Relaxed structures: AgCuO2

Shear strain was applied to AgCuO2 between [100] and [010]. The strain is the decrease of the right angle between them, in hundredths of a radian. Indices refer to the conventional cell of the ordered crystal (P21/c). Only the atoms relaxed in the strained cells.

AgCuO2 (P21/c), relaxed in r2SCAN (VASP):
{"group": "P2_1/c", "cell": {"a": 5.825, "b": 3.269, "c": 5.12, "beta": 108.36}, "sites": [["Ag", "2a", 0, 0, 0], ["Cu", "2d", 0.5, 0, 0.5], ["O", "4e", 0.3152, 0.1586, 0.7213]]}

AgCuO2 (P21/c), relaxed in vdW-DF3-opt1 (Quantum ESPRESSO):
{"group": "P2_1/c", "cell": {"a": 5.867, "b": 3.242, "c": 5.114, "beta": 109.45}, "sites": [["Ag", "2a", 0, 0, 0], ["Cu", "2d", 0.5, 0, 0.5], ["O", "4e", 0.3148, 0.1542, 0.7185]]}

AgCuO2 (P21/c), relaxed in vdW-DF-cx (SIESTA):
{"group": "P2_1/c", "cell": {"a": 5.762, "b": 3.2, "c": 5.129, "beta": 108.2}, "sites": [["Ag", "2a", 0, 0, 0], ["Cu", "2d", 0.5, 0, 0.5], ["O", "4e", 0.3086, 0.123, 0.7323]]}

AgCuO2 (P21/c), +1.8% shear strain between [100] and [010], relaxed in r2SCAN (VASP):
{"group": "P-1", "cell": {"a": 3.269, "b": 5.12, "c": 5.826, "alpha": 71.64, "beta": 88.97, "gamma": 89.67}, "sites": [["Ag", "1a", 0, 0, 0], ["Ag", "1e", 0.5, 0.5, 0], ["Cu", "1f", 0.5, 0, 0.5], ["Cu", "1g", 0, 0.5, 0.5], ["O", "2i", 0.1613, 0.2779, 0.316], ["O", "2i", 0.3444, 0.7793, 0.3144]]}

AgCuO2 (P21/c), +1.8% shear strain between [100] and [010], relaxed in PBEsol (VASP):
{"group": "P-1", "cell": {"a": 3.255, "b": 5.118, "c": 5.792, "alpha": 70.73, "beta": 88.97, "gamma": 89.66}, "sites": [["Ag", "1a", 0, 0, 0], ["Ag", "1e", 0.5, 0.5, 0], ["Cu", "1f", 0.5, 0, 0.5], ["Cu", "1g", 0, 0.5, 0.5], ["O", "2i", 0.1587, 0.2807, 0.3136], ["O", "2i", 0.346, 0.7824, 0.3114]]}

AgCuO2 (P21/c), +1.8% shear strain between [100] and [010], relaxed in vdW-DF3-opt1 (Quantum ESPRESSO):
{"group": "P-1", "cell": {"a": 3.242, "b": 5.114, "c": 5.867, "alpha": 70.56, "beta": 88.97, "gamma": 89.66}, "sites": [["Ag", "1a", 0, 0, 0], ["Ag", "1e", 0.5, 0.5, 0], ["Cu", "1f", 0.5, 0, 0.5], ["Cu", "1g", 0, 0.5, 0.5], ["O", "2i", 0.1566, 0.2806, 0.3157], ["O", "2i", 0.3485, 0.7823, 0.3138]]}

AgCuO2 (P21/c), +1.8% shear strain between [100] and [010], relaxed in vdW-DF-cx (SIESTA):
{"group": "P-1", "cell": {"a": 3.198, "b": 5.129, "c": 5.764, "alpha": 71.76, "beta": 88.97, "gamma": 89.67}, "sites": [["Ag", "1a", 0, 0, 0], ["Ag", "1e", 0.5, 0.5, 0], ["Cu", "1f", 0.5, 0, 0.5], ["Cu", "1g", 0, 0.5, 0.5], ["O", "2i", 0.125, 0.2668, 0.3098], ["O", "2i", 0.3794, 0.7686, 0.3073]]}

AgCuO2 (P21/c), +3.6% shear strain between [100] and [010], relaxed in r2SCAN (VASP):
{"group": "P-1", "cell": {"a": 3.269, "b": 5.12, "c": 5.826, "alpha": 71.64, "beta": 87.94, "gamma": 89.33}, "sites": [["Ag", "1a", 0, 0, 0], ["Ag", "1e", 0.5, 0.5, 0], ["Cu", "1f", 0.5, 0, 0.5], ["Cu", "1g", 0, 0.5, 0.5], ["O", "2i", 0.1635, 0.277, 0.3169], ["O", "2i", 0.348, 0.7797, 0.3135]]}

AgCuO2 (P21/c), +3.6% shear strain between [100] and [010], relaxed in PBEsol (VASP):
{"group": "P-1", "cell": {"a": 3.255, "b": 5.118, "c": 5.793, "alpha": 70.73, "beta": 87.94, "gamma": 89.32}, "sites": [["Ag", "1a", 0, 0, 0], ["Ag", "1e", 0.5, 0.5, 0], ["Cu", "1f", 0.5, 0, 0.5], ["Cu", "1g", 0, 0.5, 0.5], ["O", "2i", 0.1607, 0.2795, 0.3147], ["O", "2i", 0.349, 0.7831, 0.3102]]}

AgCuO2 (P21/c), +3.6% shear strain between [100] and [010], relaxed in vdW-DF3-opt1 (Quantum ESPRESSO):
{"group": "P-1", "cell": {"a": 3.242, "b": 5.114, "c": 5.868, "alpha": 70.56, "beta": 87.94, "gamma": 89.31}, "sites": [["Ag", "1a", 0, 0, 0], ["Ag", "1e", 0.5, 0.5, 0], ["Cu", "1f", 0.5, 0, 0.5], ["Cu", "1g", 0, 0.5, 0.5], ["O", "2i", 0.1585, 0.2795, 0.3167], ["O", "2i", 0.3517, 0.7828, 0.3127]]}

AgCuO2 (P21/c), +3.6% shear strain between [100] and [010], relaxed in vdW-DF-cx (SIESTA):
{"group": "P-1", "cell": {"a": 3.198, "b": 5.129, "c": 5.765, "alpha": 71.76, "beta": 87.94, "gamma": 89.34}, "sites": [["Ag", "1a", 0, 0, 0], ["Ag", "1e", 0.5, 0.5, 0], ["Cu", "1f", 0.5, 0, 0.5], ["Cu", "1g", 0, 0.5, 0.5], ["O", "2i", 0.127, 0.2658, 0.3111], ["O", "2i", 0.3821, 0.7695, 0.3061]]}

AgCuO2 (P21/c), +5.4% shear strain between [100] and [010], relaxed in r2SCAN (VASP):
{"group": "P-1", "cell": {"a": 3.27, "b": 5.12, "c": 5.827, "alpha": 71.64, "beta": 86.91, "gamma": 89.0}, "sites": [["Ag", "1a", 0, 0, 0], ["Ag", "1e", 0.5, 0.5, 0], ["Cu", "1f", 0.5, 0, 0.5], ["Cu", "1g", 0, 0.5, 0.5], ["O", "2i", 0.1653, 0.2758, 0.3177], ["O", "2i", 0.352, 0.7799, 0.3127]]}

AgCuO2 (P21/c), +5.4% shear strain between [100] and [010], relaxed in PBEsol (VASP):
{"group": "P-1", "cell": {"a": 3.256, "b": 5.118, "c": 5.794, "alpha": 70.72, "beta": 86.91, "gamma": 88.98}, "sites": [["Ag", "1a", 0, 0, 0], ["Ag", "1e", 0.5, 0.5, 0], ["Cu", "1f", 0.5, 0, 0.5], ["Cu", "1g", 0, 0.5, 0.5], ["O", "2i", 0.1622, 0.2782, 0.3157], ["O", "2i", 0.3525, 0.7836, 0.309]]}

AgCuO2 (P21/c), +5.4% shear strain between [100] and [010], relaxed in vdW-DF3-opt1 (Quantum ESPRESSO):
{"group": "P-1", "cell": {"a": 3.243, "b": 5.115, "c": 5.869, "alpha": 70.55, "beta": 86.91, "gamma": 88.97}, "sites": [["Ag", "1a", 0, 0, 0], ["Ag", "1e", 0.5, 0.5, 0], ["Cu", "1f", 0.5, 0, 0.5], ["Cu", "1g", 0, 0.5, 0.5], ["O", "2i", 0.1601, 0.2783, 0.3176], ["O", "2i", 0.3554, 0.7832, 0.3117]]}

AgCuO2 (P21/c), +5.4% shear strain between [100] and [010], relaxed in vdW-DF-cx (SIESTA):
{"group": "P-1", "cell": {"a": 3.199, "b": 5.129, "c": 5.766, "alpha": 71.75, "beta": 86.91, "gamma": 89.01}, "sites": [["Ag", "1a", 0, 0, 0], ["Ag", "1e", 0.5, 0.5, 0], ["Cu", "1f", 0.5, 0, 0.5], ["Cu", "1g", 0, 0.5, 0.5], ["O", "2i", 0.1285, 0.2646, 0.3122], ["O", "2i", 0.3851, 0.7701, 0.3048]]}
